Relaxed structures: Bi4Sb2Se3Te6

Sheets with different numbers of (001) layers were taken from layered Bi4Sb2Se3Te6, stacked as in the bulk. Indices refer to the conventional cell of the ordered crystal (Cm). Each sheet stands free in vacuum, and its atoms and in-plane lattice relaxed.

A sheet of Bi4Sb2Se3Te6 (Cm), 1 layer, relaxed in PBE+D3(BJ) (VASP):
15
Lattice="11.2338 -0.0003 0 -0.7986 4.1603 0 0 0 20.3503" pbc="T T F"
Te 4.83 0.927 6.492
Te 0.895 2.329 6.558
Se 7.925 3.678 6.629
Bi 9.528 1.829 8.142
Sb 2.495 0.479 8.27
Bi 5.641 3.24 8.292
Te 0.006 0.001 10.112
Se 3.211 2.773 10.14
Se 7.22 1.386 10.176
Sb 4.781 0.918 11.949
Bi 0.874 2.325 12.131
Bi 7.98 3.689 12.063
Te 5.474 3.208 13.733
Te 9.63 1.849 13.849
Te 2.558 0.491 13.869

A sheet of Bi4Sb2Se3Te6 (Cm), 2 layers, relaxed in PBE+D3(BJ) (VASP):
30
Lattice="11.2599 -0.0018 0 -0.8011 4.173 0 0 0 30.2663" pbc="T T F"
Te 4.852 0.931 6.495
Te 0.907 2.337 6.56
Se 7.946 3.689 6.629
Bi 9.551 1.833 8.131
Sb 2.51 0.482 8.261
Bi 5.661 3.25 8.293
Te 0.014 0.003 10.092
Se 3.233 2.784 10.134
Se 7.24 1.39 10.175
Sb 4.795 0.921 11.931
Bi 0.881 2.332 12.1
Bi 8.022 3.703 12.051
Te 5.513 3.222 13.705
Te 9.677 1.858 13.839
Te 2.537 0.487 13.853
Te 7.21 1.384 16.412
Te 3.28 2.793 16.531
Se 10.357 4.152 16.539
Bi 0.673 2.293 18.086
Sb 4.896 0.94 18.235
Bi 8.049 3.709 18.202
Te 2.387 0.458 20.038
Se 9.613 1.845 20.094
Se 5.626 3.243 20.066
Sb 7.191 1.38 21.873
Bi 10.385 4.157 21.981
Bi 3.27 2.791 22.055
Te 7.877 3.675 23.653
Te 4.954 0.951 23.783
Te 0.782 2.313 23.757
